Relaxed structures: W2S3Te

In W2S3Te, every W atom was replaced by Nb or Mo. Each began in the structure of W2S3Te, and the atoms and the lattice relaxed within its symmetry.

Mo2S3Te (P-3m1), relaxed in PBE+D3(BJ) (VASP):
{"group": "P-3m1", "cell": {"a": 3.231, "c": 25.033}, "sites": [["Mo", "2d", "1/3", "2/3", 0.1194], ["Mo", "2d", "1/3", "2/3", 0.6433], ["S", "2d", "1/3", "2/3", 0.2965], ["S", "2d", "1/3", "2/3", 0.8191], ["S", "2d", "1/3", "2/3", 0.942], ["Te", "2d", "1/3", "2/3", 0.4347]]}
